Relaxed structures: Zn2PI

Films of Zn2PI with (11-20) faces were cut to different thicknesses. Each has the bulk's composition, and bare surfaces. Indices refer to the conventional cell of the ordered crystal (R3m). The in-plane lattice was held at the bulk's, and all atoms relaxed.

The (11-20) surface of Zn2PI (R3m), 4.0 Å film, relaxed in PBEsol (VASP):
8
Lattice="7.5114 0 0 -2.1619 6.6364 0 0 0 15.0148" pbc="T T F"
P 3.921 2.313 6.131
I -0.816 5.627 6.502
Zn 5.855 3.14 6.927
Zn 4.158 0.534 7.479
Zn 3.077 3.852 7.536
Zn 4.774 6.458 8.088
I 0.265 2.309 8.513
P 2.84 5.631 8.884

The (11-20) surface of Zn2PI (R3m), 6.0 Å film, relaxed in PBEsol (VASP):
12
Lattice="7.5114 0 0 -2.1619 6.6364 0 0 0 17.0297" pbc="T T F"
P 3.663 2.427 6.287
I -0.829 5.737 6.396
Zn 5.628 3.385 6.723
Zn 4.369 0.464 7.085
I 0.116 2.434 8.515
Zn 3.296 3.098 8.515
P 2.997 5.531 8.515
Zn 5.119 6.39 8.515
Zn 4.369 0.464 9.945
Zn 5.628 3.385 10.306
I -0.829 5.737 10.634
P 3.663 2.427 10.743

The (11-20) surface of Zn2PI (R3m), 8.1 Å film, relaxed in PBEsol (VASP):
16
Lattice="7.5114 0 0 -2.1619 6.6364 0 0 0 19.0445" pbc="T T F"
P 3.712 2.451 6.196
I -0.904 5.758 6.438
Zn 5.695 3.323 6.714
Zn 4.262 0.561 7.24
Zn 3.331 3.327 8.334
I 0.177 2.43 8.421
Zn 4.966 6.389 8.449
P 2.835 5.625 8.663
P 3.916 2.307 10.381
Zn 6.047 3.071 10.595
I -0.904 5.748 10.624
Zn 4.412 0.009 10.711
Zn 3.181 3.879 11.805
Zn 6.776 0.005 12.33
I 0.177 2.439 12.606
P 2.631 5.769 12.848
